Relaxed structures: Hf3Rh2PdAl3

Biaxial strain was applied to Hf3Rh2PdAl3 in the (0001) plane. Positive strain is tensile. Indices refer to the conventional cell of the ordered crystal (P-62m). The atoms and the rest of the lattice relaxed, so that the only stress is the imposed one.

Hf3Rh2PdAl3 (P-62m), relaxed in PBEsol (VASP):
{"group": "P-62m", "cell": {"a": 7.1, "c": 3.437}, "sites": [["Al", "3g", 0, 0.7389, 0.5], ["Hf", "3f", 0, 0.4075, 0], ["Pd", "1a", 0, 0, 0], ["Rh", "2d", "1/3", "2/3", 0.5]]}

Hf3Rh2PdAl3 (P-62m), -1% biaxial strain in the (0001) plane, relaxed in r2SCAN (VASP):
{"group": "P-62m", "cell": {"a": 7.059, "c": 3.509}, "sites": [["Al", "3g", 0, 0.742, 0.5], ["Hf", "3f", 0, 0.4107, 0], ["Pd", "1a", 0, 0, 0], ["Rh", "2d", "1/3", "2/3", 0.5]]}

Hf3Rh2PdAl3 (P-62m), -1% biaxial strain in the (0001) plane, relaxed in PBEsol (VASP):
{"group": "P-62m", "cell": {"a": 7.029, "c": 3.491}, "sites": [["Al", "3g", 0, 0.7407, 0.5], ["Hf", "3f", 0, 0.4096, 0], ["Pd", "1a", 0, 0, 0], ["Rh", "2d", "1/3", "2/3", 0.5]]}

Hf3Rh2PdAl3 (P-62m), -2% biaxial strain in the (0001) plane, relaxed in r2SCAN (VASP):
{"group": "P-62m", "cell": {"a": 6.987, "c": 3.556}, "sites": [["Al", "3g", 0, 0.7434, 0.5], ["Hf", "3f", 0, 0.4124, 0], ["Pd", "1a", 0, 0, 0], ["Rh", "2d", "1/3", "2/3", 0.5]]}

Hf3Rh2PdAl3 (P-62m), -2% biaxial strain in the (0001) plane, relaxed in PBEsol (VASP):
{"group": "P-62m", "cell": {"a": 6.958, "c": 3.541}, "sites": [["Al", "3g", 0, 0.7423, 0.5], ["Hf", "3f", 0, 0.4115, 0], ["Pd", "1a", 0, 0, 0], ["Rh", "2d", "1/3", "2/3", 0.5]]}

Hf3Rh2PdAl3 (P-62m), -3% biaxial strain in the (0001) plane, relaxed in r2SCAN (VASP):
{"group": "P-62m", "cell": {"a": 6.916, "c": 3.61}, "sites": [["Al", "3g", 0, 0.7449, 0.5], ["Hf", "3f", 0, 0.4141, 0], ["Pd", "1a", 0, 0, 0], ["Rh", "2d", "1/3", "2/3", 0.5]]}

Hf3Rh2PdAl3 (P-62m), -3% biaxial strain in the (0001) plane, relaxed in PBEsol (VASP):
{"group": "P-62m", "cell": {"a": 6.887, "c": 3.599}, "sites": [["Al", "3g", 0, 0.7441, 0.5], ["Hf", "3f", 0, 0.4134, 0], ["Pd", "1a", 0, 0, 0], ["Rh", "2d", "1/3", "2/3", 0.5]]}

Hf3Rh2PdAl3 (P-62m), -3% biaxial strain in the (0001) plane, other dimensions held, relaxed in r2SCAN (VASP):
{"group": "P-62m", "cell": {"a": 6.916, "c": 3.455}, "sites": [["Al", "3g", 0, 0.742, 0.5], ["Hf", "3f", 0, 0.4103, 0], ["Pd", "1a", 0, 0, 0], ["Rh", "2d", "1/3", "2/3", 0.5]]}

Hf3Rh2PdAl3 (P-62m), -3% biaxial strain in the (0001) plane, other dimensions held, relaxed in PBEsol (VASP):
{"group": "P-62m", "cell": {"a": 6.887, "c": 3.437}, "sites": [["Al", "3g", 0, 0.7408, 0.5], ["Hf", "3f", 0, 0.4092, 0], ["Pd", "1a", 0, 0, 0], ["Rh", "2d", "1/3", "2/3", 0.5]]}
